Relaxed structures: BaCl2

A uniaxial stress strained BaCl2 along [0001]. Positive strain is tensile. The atoms and the rest of the lattice relaxed, so that the only stress is the imposed one.

BaCl2 (P-62m), relaxed in PBEsol (VASP):
{"group": "P-62m", "cell": {"a": 8.02, "c": 4.602}, "sites": [["Ba", "1b", 0, 0, 0.5], ["Ba", "2c", "1/3", "2/3", 0], ["Cl", "3f", 0, 0.2562, 0], ["Cl", "3g", 0, 0.5892, 0.5]]}

BaCl2 (P-62m), -1% uniaxial strain along [0001], relaxed in PBEsol (VASP):
{"group": "P-62m", "cell": {"a": 8.043, "c": 4.556}, "sites": [["Ba", "1b", 0, 0, 0.5], ["Ba", "2c", "1/3", "2/3", 0], ["Cl", "3f", 0, 0.2571, 0], ["Cl", "3g", 0, 0.5897, 0.5]]}

BaCl2 (P-62m), -2% uniaxial strain along [0001], relaxed in PBEsol (VASP):
{"group": "P-62m", "cell": {"a": 8.066, "c": 4.51}, "sites": [["Ba", "1b", 0, 0, 0.5], ["Ba", "2c", "1/3", "2/3", 0], ["Cl", "3f", 0, 0.258, 0], ["Cl", "3g", 0, 0.5902, 0.5]]}

BaCl2 (P-62m), -3% uniaxial strain along [0001], relaxed in PBEsol (VASP):
{"group": "P-62m", "cell": {"a": 8.091, "c": 4.464}, "sites": [["Ba", "1b", 0, 0, 0.5], ["Ba", "2c", "1/3", "2/3", 0], ["Cl", "3f", 0, 0.259, 0], ["Cl", "3g", 0, 0.5908, 0.5]]}

BaCl2 (P-62m), -3% uniaxial strain along [0001], other dimensions held, relaxed in PBEsol (VASP):
{"group": "P-62m", "cell": {"a": 8.02, "c": 4.464}, "sites": [["Ba", "1b", 0, 0, 0.5], ["Ba", "2c", "1/3", "2/3", 0], ["Cl", "3f", 0, 0.2583, 0], ["Cl", "3g", 0, 0.5903, 0.5]]}
